Ga2Al2B3Sb7 (R3m)

Ga2Al2B3Sb7 was derived from Ga2Al2B3P7 (R3m; itself made from GaP by substitution) by replacing P by Sb.

VASP relaxed the cell in r2SCAN, with PBE PAW potentials (B, Al, Ga_d, Sb), a 520 eV cutoff, Gaussian smearing of 0.1 eV. That geometry also served for the hybrid HSE06 (VASP). A copy was also relaxed with PBEsol (VASP).

Computing times, on virtual CPUs of a shared Intel Xeon server
Method | k-points | One run
r2SCAN (VASP) | 8×8×8 | 3.6 min on 12 CPUs
PBEsol (VASP) | 8×8×8 | 2.9 min on 6 CPUs
TASK (VASP) | 8×8×8 | 4.2 min on 6 CPUs
HSE06 (VASP) | 4×4×4 | 1.8 h on 16 CPUs
One run is the wall time to compute the 14-atom cell from scratch, at fixed geometry with those k-points, plus any analysis of its bands, orbitals and charges, which differs between methods. Semilocal runs correct the energies, forces and stresses of HSE06 (VASP) for a coarse k-mesh, and a single run's time leaves them out.

Spin-orbit coupling is left out of the properties listed below, though the crystal holds Sb. The HSE06 k-mesh is coarse, which can put its gap about 0.1 eV off.

data_Ga2Al2B3Sb7
_symmetry_space_group_name_H-M 'R3m'
_symmetry_Int_Tables_number 160
_cell_length_a 4.078
_cell_length_b 4.078
_cell_length_c 71.004
_cell_angle_alpha 90
_cell_angle_beta 90
_cell_angle_gamma 120
loop_
_atom_site_label
_atom_site_fract_x
_atom_site_fract_y
_atom_site_fract_z
B1 0 0 0.7205
B2 0 0 0.4289
B3 0 0 0.1374
Al1 0 0 0.0063
Al2 0 0 0.8513
Sb1 0 0 0.044
Sb2 0 0 0.7526
Sb3 0 0 0.461
Sb4 0 0 0.1698
Sb5 0 0 0.8887
Sb6 0 0 0.6068
Sb7 0 0 0.3248
Ga1 0 0 0.5698
Ga2 0 0 0.2878

Al has 4 Sb at 2.58 to 2.68 Å; Ga has 4 Sb at 2.56 to 2.63 Å; B has 4 Sb at 2.28 to 2.46 Å.

At 0 K, the machine-learned potential MACE-MPA-0 finds no imaginary vibration in a supercell of 56 atoms. In r2SCAN it is unstable against its elements.

Method | Band gap (eV) | Formation energy (eV/atom) | Volume per atom (Å³)
r2SCAN | 0.00 | 0.168 | 24.35
HSE06 | 0.22 | n/a | n/a
PBEsol | 0.00 | 0.258 | 23.99

It has no band gap in r2SCAN.